Relaxed structures: Hf2TaSe6

Sheets with different numbers of layers were taken from layered Hf2TaSe6, stacked as in the bulk. Each sheet stands free in vacuum, and its atoms and in-plane lattice relaxed.

Hf2TaSe6 (C2/m), relaxed in rev-vdW-DF2 (CP2K):
{"group": "C2/m", "cell": {"a": 16.552, "b": 3.653, "c": 7.687, "beta": 107.01}, "sites": [["Hf", "4i", 0.1654, 0.5, 0.3312], ["Se", "4i", 0.0035, 0.5, 0.7567], ["Se", "4i", 0.1647, 0, 0.0767], ["Se", "4i", 0.1653, 0, 0.584], ["Ta", "2a", 0, 0, 0]]}

A sheet of Hf2TaSe6 (C2/m), 1 layer, relaxed in r2SCAN+D3(BJ) (our DFT code):
9
Lattice="9.7029 0.0013 0 -0.6902 3.5928 0 0 0 16.2516" pbc="T T F"
Se 4.156 0.798 6.528
Se 6.99 3.205 6.535
Se 0.635 1.985 6.554
Ta 0 0 8.126
Hf 6.256 1.202 8.128
Hf 2.757 2.392 8.123
Se 2.023 0.389 9.717
Se 8.377 1.609 9.698
Se 4.857 2.796 9.724

A sheet of Hf2TaSe6 (C2/m), 1 layer, relaxed in rVV10 (our DFT code):
9
Lattice="9.8042 0.0002 0 -0.6978 3.6325 0 0 0 16.2516" pbc="T T F"
Se 4.199 0.807 6.498
Se 0.644 2.007 6.523
Se 7.059 3.239 6.505
Ta 0 0 8.126
Hf 6.321 1.214 8.127
Hf 2.785 2.418 8.124
Se 2.047 0.393 9.747
Se 8.463 1.626 9.729
Se 4.908 2.826 9.753

A sheet of Hf2TaSe6 (C2/m), 1 layer, relaxed in rev-vdW-DF2 (CP2K):
9
Lattice="9.6789 -0.0003 0 -0.6891 3.5869 0 0 0 16.2516" pbc="T T F"
Se 4.147 0.797 6.502
Se 0.634 1.981 6.526
Se 6.967 3.198 6.511
Ta 0 0 8.126
Hf 6.242 1.199 8.131
Hf 2.747 2.387 8.12
Se 2.023 0.389 9.741
Se 8.356 1.605 9.726
Se 4.843 2.79 9.75

A sheet of Hf2TaSe6 (C2/m), 2 layers, relaxed in r2SCAN+D3(BJ) (our DFT code):
18
Lattice="9.6917 0.0008 0 -0.6896 3.5896 0 0 0 22.6227" pbc="T T F"
Se 4.146 0.797 6.524
Se 6.981 3.202 6.532
Se 0.628 1.982 6.553
Ta 9.69 0 8.133
Hf 6.247 1.2 8.123
Hf 2.749 2.389 8.119
Se 2.018 0.388 9.716
Se 8.36 1.606 9.7
Se 4.847 2.792 9.718
Se 6.15 1.181 12.922
Se 2.8 2.399 12.906
Se 8.974 3.585 12.905
Hf 2.07 0.398 14.504
Hf 8.263 1.587 14.499
Ta 4.82 2.787 14.489
Se 4.19 0.805 16.069
Se 0.672 1.99 16.099
Se 6.84 3.175 16.091

A sheet of Hf2TaSe6 (C2/m), 2 layers, relaxed in rVV10 (our DFT code):
18
Lattice="9.7997 -0.0002 0 -0.6976 3.6315 0 0 0 22.6227" pbc="T T F"
Se 4.195 0.806 6.488
Se 0.64 2.006 6.516
Se 7.059 3.239 6.495
Ta 0.002 0 8.128
Hf 6.32 1.214 8.115
Hf 2.782 2.417 8.113
Se 2.046 0.393 9.742
Se 8.454 1.624 9.727
Se 4.904 2.825 9.742
Se 6.217 1.194 12.896
Se 2.826 2.426 12.881
Se 9.069 3.625 12.881
Hf 2.09 0.401 14.51
Hf 8.351 1.604 14.508
Ta 4.87 2.818 14.495
Se 4.232 0.813 16.107
Se 0.677 2.013 16.135
Se 6.915 3.211 16.127

A sheet of Hf2TaSe6 (C2/m), 2 layers, relaxed in rev-vdW-DF2 (CP2K):
18
Lattice="9.6787 -0.0007 0 -0.6892 3.5876 0 0 0 22.6227" pbc="T T F"
Se 4.152 0.798 6.496
Se 0.641 1.983 6.519
Se 6.976 3.2 6.503
Ta 0.01 0.002 8.124
Hf 6.252 1.201 8.122
Hf 2.756 2.389 8.116
Se 2.028 0.39 9.736
Se 8.36 1.606 9.72
Se 4.851 2.792 9.741
Se 6.13 1.178 12.903
Se 2.783 2.395 12.887
Se 8.95 3.579 12.882
Hf 2.056 0.395 14.507
Hf 8.238 1.583 14.5
Ta 4.802 2.782 14.499
Se 4.17 0.801 16.104
Se 0.659 1.987 16.127
Se 6.825 3.171 16.12
